Relaxed structures: Ba4Mg3Zn

In Ba4Mg3Zn, every Zn atom was replaced by Li, Al, Cu or Cd. Each began in the structure of Ba4Mg3Zn, and the atoms and the lattice relaxed within its symmetry.

Ba4Mg3Zn (P4/mmm), relaxed in AM05 (VASP):
{"group": "P4/mmm", "cell": {"a": 4.164, "c": 17.397}, "sites": [["Ba", "2g", 0, 0, 0.1284], ["Ba", "2g", 0, 0, 0.3895], ["Mg", "1c", 0.5, 0.5, 0], ["Mg", "2h", 0.5, 0.5, 0.2571], ["Zn", "1d", 0.5, 0.5, 0.5]]}

Ba4Mg3Zn (P4/mmm), relaxed in rMS-RPBEl (VASP):
{"group": "P4/mmm", "cell": {"a": 4.286, "c": 17.759}, "sites": [["Ba", "2g", 0, 0, 0.1281], ["Ba", "2g", 0, 0, 0.3885], ["Mg", "1c", 0.5, 0.5, 0], ["Mg", "2h", 0.5, 0.5, 0.2559], ["Zn", "1d", 0.5, 0.5, 0.5]]}

Ba4Mg3Li (P4/mmm), relaxed in PBEsol (our DFT code):
{"group": "P4/mmm", "cell": {"a": 4.308, "c": 17.121}, "sites": [["Ba", "2g", 0, 0, 0.1252], ["Ba", "2g", 0, 0, 0.3713], ["Li", "1d", 0.5, 0.5, 0.5], ["Mg", "1c", 0.5, 0.5, 0], ["Mg", "2h", 0.5, 0.5, 0.2481]]}

Ba4Mg3Li (P4/mmm), relaxed in AM05 (VASP):
{"group": "P4/mmm", "cell": {"a": 4.333, "c": 17.219}, "sites": [["Ba", "2g", 0, 0, 0.1248], ["Ba", "2g", 0, 0, 0.3705], ["Li", "1d", 0.5, 0.5, 0.5], ["Mg", "1c", 0.5, 0.5, 0], ["Mg", "2h", 0.5, 0.5, 0.247]]}

Ba4Mg3Li (P4/mmm), relaxed in r2SCAN+SOC (our DFT code):
{"group": "P4/mmm", "cell": {"a": 4.408, "c": 17.528}, "sites": [["Ba", "2g", 0, 0, 0.1246], ["Ba", "2g", 0, 0, 0.3699], ["Li", "1d", 0.5, 0.5, 0.5], ["Mg", "1c", 0.5, 0.5, 0], ["Mg", "2h", 0.5, 0.5, 0.2473]]}

Ba4Mg3Li (P4/mmm), relaxed in rMS-RPBEl (VASP):
{"group": "P4/mmm", "cell": {"a": 4.445, "c": 17.681}, "sites": [["Ba", "2g", 0, 0, 0.1246], ["Ba", "2g", 0, 0, 0.3695], ["Li", "1d", 0.5, 0.5, 0.5], ["Mg", "1c", 0.5, 0.5, 0], ["Mg", "2h", 0.5, 0.5, 0.247]]}

Ba4Mg3Li (P4/mmm), relaxed in HSE06 (our DFT code):
{"group": "P4/mmm", "cell": {"a": 4.434, "c": 17.396}, "sites": [["Ba", "2g", 0, 0, 0.1239], ["Ba", "2g", 0, 0, 0.3687], ["Li", "1d", 0.5, 0.5, 0.5], ["Mg", "1c", 0.5, 0.5, 0], ["Mg", "2h", 0.5, 0.5, 0.2462]]}

Ba4Mg3Al (P4/mmm), unstable to distortion according to a learned potential, relaxed in PBEsol (our DFT code):
{"group": "P4/mmm", "cell": {"a": 4.177, "c": 17.193}, "sites": [["Al", "1d", 0.5, 0.5, 0.5], ["Ba", "2g", 0, 0, 0.1292], ["Ba", "2g", 0, 0, 0.3882], ["Mg", "1c", 0.5, 0.5, 0], ["Mg", "2h", 0.5, 0.5, 0.257]]}

Ba4Mg3Al (P4/mmm), unstable to distortion according to a learned potential, relaxed in AM05 (VASP):
{"group": "P4/mmm", "cell": {"a": 4.194, "c": 17.261}, "sites": [["Al", "1d", 0.5, 0.5, 0.5], ["Ba", "2g", 0, 0, 0.1293], ["Ba", "2g", 0, 0, 0.3884], ["Mg", "1c", 0.5, 0.5, 0], ["Mg", "2h", 0.5, 0.5, 0.2576]]}

Ba4Mg3Al (P4/mmm), unstable to distortion according to a learned potential, relaxed in r2SCAN+SOC (our DFT code):
{"group": "P4/mmm", "cell": {"a": 4.285, "c": 17.535}, "sites": [["Al", "1d", 0.5, 0.5, 0.5], ["Ba", "2g", 0, 0, 0.1288], ["Ba", "2g", 0, 0, 0.3882], ["Mg", "1c", 0.5, 0.5, 0], ["Mg", "2h", 0.5, 0.5, 0.2566]]}

Ba4Mg3Al (P4/mmm), unstable to distortion according to a learned potential, relaxed in rMS-RPBEl (VASP):
{"group": "P4/mmm", "cell": {"a": 4.306, "c": 17.681}, "sites": [["Al", "1d", 0.5, 0.5, 0.5], ["Ba", "2g", 0, 0, 0.1291], ["Ba", "2g", 0, 0, 0.3886], ["Mg", "1c", 0.5, 0.5, 0], ["Mg", "2h", 0.5, 0.5, 0.2568]]}

Ba4Mg3Al (P4/mmm), unstable to distortion according to a learned potential, relaxed in HSE06 (our DFT code):
{"group": "P4/mmm", "cell": {"a": 4.267, "c": 17.733}, "sites": [["Al", "1d", 0.5, 0.5, 0.5], ["Ba", "2g", 0, 0, 0.129], ["Ba", "2g", 0, 0, 0.3868], ["Mg", "1c", 0.5, 0.5, 0], ["Mg", "2h", 0.5, 0.5, 0.257]]}

Ba4Mg3Cu (P4/mmm), relaxed in PBEsol (our DFT code):
{"group": "P4/mmm", "cell": {"a": 4.104, "c": 17.201}, "sites": [["Ba", "2g", 0, 0, 0.1302], ["Ba", "2g", 0, 0, 0.3946], ["Cu", "1d", 0.5, 0.5, 0.5], ["Mg", "1c", 0.5, 0.5, 0], ["Mg", "2h", 0.5, 0.5, 0.2604]]}

Ba4Mg3Cu (P4/mmm), relaxed in AM05 (VASP):
{"group": "P4/mmm", "cell": {"a": 4.137, "c": 17.236}, "sites": [["Ba", "2g", 0, 0, 0.1299], ["Ba", "2g", 0, 0, 0.3934], ["Cu", "1d", 0.5, 0.5, 0.5], ["Mg", "1c", 0.5, 0.5, 0], ["Mg", "2h", 0.5, 0.5, 0.2598]]}

Ba4Mg3Cu (P4/mmm), relaxed in r2SCAN+SOC (our DFT code):
{"group": "P4/mmm", "cell": {"a": 4.22, "c": 17.402}, "sites": [["Ba", "2g", 0, 0, 0.1298], ["Ba", "2g", 0, 0, 0.393], ["Cu", "1d", 0.5, 0.5, 0.5], ["Mg", "1c", 0.5, 0.5, 0], ["Mg", "2h", 0.5, 0.5, 0.2598]]}

Ba4Mg3Cu (P4/mmm), relaxed in rMS-RPBEl (VASP):
{"group": "P4/mmm", "cell": {"a": 4.263, "c": 17.464}, "sites": [["Ba", "2g", 0, 0, 0.1294], ["Ba", "2g", 0, 0, 0.3917], ["Cu", "1d", 0.5, 0.5, 0.5], ["Mg", "1c", 0.5, 0.5, 0], ["Mg", "2h", 0.5, 0.5, 0.2583]]}

Ba4Mg3Cu (P4/mmm), relaxed in HSE06 (our DFT code):
{"group": "P4/mmm", "cell": {"a": 4.29, "c": 17.178}, "sites": [["Ba", "2g", 0, 0, 0.1279], ["Ba", "2g", 0, 0, 0.3886], ["Cu", "1d", 0.5, 0.5, 0.5], ["Mg", "1c", 0.5, 0.5, 0], ["Mg", "2h", 0.5, 0.5, 0.2559]]}

Ba4Mg3Cd (P4/mmm), relaxed in PBEsol (our DFT code):
{"group": "P4/mmm", "cell": {"a": 4.215, "c": 17.214}, "sites": [["Ba", "2g", 0, 0, 0.1267], ["Ba", "2g", 0, 0, 0.3834], ["Cd", "1d", 0.5, 0.5, 0.5], ["Mg", "1c", 0.5, 0.5, 0], ["Mg", "2h", 0.5, 0.5, 0.2533]]}

Ba4Mg3Cd (P4/mmm), relaxed in AM05 (VASP):
{"group": "P4/mmm", "cell": {"a": 4.241, "c": 17.291}, "sites": [["Ba", "2g", 0, 0, 0.1266], ["Ba", "2g", 0, 0, 0.3826], ["Cd", "1d", 0.5, 0.5, 0.5], ["Mg", "1c", 0.5, 0.5, 0], ["Mg", "2h", 0.5, 0.5, 0.2528]]}

Ba4Mg3Cd (P4/mmm), relaxed in r2SCAN+SOC (our DFT code):
{"group": "P4/mmm", "cell": {"a": 4.333, "c": 17.396}, "sites": [["Ba", "2g", 0, 0, 0.1267], ["Ba", "2g", 0, 0, 0.3828], ["Cd", "1d", 0.5, 0.5, 0.5], ["Mg", "1c", 0.5, 0.5, 0], ["Mg", "2h", 0.5, 0.5, 0.2531]]}

Ba4Mg3Cd (P4/mmm), relaxed in rMS-RPBEl (VASP):
{"group": "P4/mmm", "cell": {"a": 4.366, "c": 17.572}, "sites": [["Ba", "2g", 0, 0, 0.1265], ["Ba", "2g", 0, 0, 0.3822], ["Cd", "1d", 0.5, 0.5, 0.5], ["Mg", "1c", 0.5, 0.5, 0], ["Mg", "2h", 0.5, 0.5, 0.2522]]}

Ba4Mg3Cd (P4/mmm), relaxed in HSE06 (our DFT code):
{"group": "P4/mmm", "cell": {"a": 4.41, "c": 17.007}, "sites": [["Ba", "2g", 0, 0, 0.126], ["Ba", "2g", 0, 0, 0.3804], ["Cd", "1d", 0.5, 0.5, 0.5], ["Mg", "1c", 0.5, 0.5, 0], ["Mg", "2h", 0.5, 0.5, 0.2518]]}
